Relaxed structures: InN

One point defect at a time was put into InN: N vacancy; In vacancy. The perfect cell has 32 atoms. Its lattice was held, and the atoms relaxed.

A neutral N vacancy in InN (F-43m), 32-atom cell, relaxed in r2SCAN (VASP):
{"group": "I-43m", "cell": {"a": 10.013}, "sites": [["In", "8c", 0.1228, 0.1228, 0.8772], ["In", "24g", 0.125, 0.3748, 0.6252], ["N", "6b", 0, 0, 0.5], ["N", "24g", 0.0002, 0.2487, 0.7513]]}

A neutral In vacancy in InN (F-43m), 32-atom cell, spin-polarized, relaxed in r2SCAN (VASP):
{"group": "I-43m", "cell": {"a": 10.013}, "sites": [["In", "6b", 0, 0, 0.5], ["In", "24g", 0.0042, 0.2505, 0.7495], ["N", "8c", 0.1391, 0.1391, 0.1391], ["N", "24g", 0.1234, 0.3748, 0.3748]]}
